Relaxed structures: Cu3O2

In Cu3O2, every Cu atom was replaced by Li or Ag. Each began in the structure of Cu3O2, and the atoms and the lattice relaxed within its symmetry.

Cu3O2 (R-3m), spin-polarized, relaxed in PBEsol (VASP):
{"group": "R-3m", "cell": {"a": 5.818, "c": 6.302}, "sites": [["Cu", "9d", 0, 0.5, 0.5], ["O", "6c", 0, 0, 0.2733]]}

Cu3O2 (R-3m), spin-polarized, relaxed in r2SCAN (VASP):
{"group": "R-3m", "cell": {"a": 5.866, "c": 6.356}, "sites": [["Cu", "9d", 0, 0.5, 0.5], ["O", "6c", 0, 0, 0.2694]]}

Cu3O2 (R-3m), spin-polarized, relaxed in r2SCAN-L (VASP):
{"group": "R-3m", "cell": {"a": 5.883, "c": 6.383}, "sites": [["Cu", "9d", 0, 0.5, 0.5], ["O", "6c", 0, 0, 0.2702]]}

Li3O2 (R-3m), unstable to distortion according to a learned potential, relaxed in PBEsol (VASP) (doubtful):
{"group": "R-3m", "cell": {"a": 6.162, "c": 6.396}, "sites": [["Li", "9d", 0, 0.5, 0.5], ["O", "6c", 0, 0, 0.1798]]}

Li3O2 (R-3m), unstable to distortion according to a learned potential, relaxed in r2SCAN (VASP):
{"group": "R-3m", "cell": {"a": 6.138, "c": 6.012}, "sites": [["Li", "9d", 0, 0.5, 0.5], ["O", "6c", 0, 0, 0.1956]]}

Ag3O2 (R-3m), relaxed in r2SCAN-L (VASP):
{"group": "R-3m", "cell": {"a": 6.507, "c": 6.862}, "sites": [["Ag", "9d", 0, 0.5, 0.5], ["O", "6c", 0, 0, 0.2833]]}
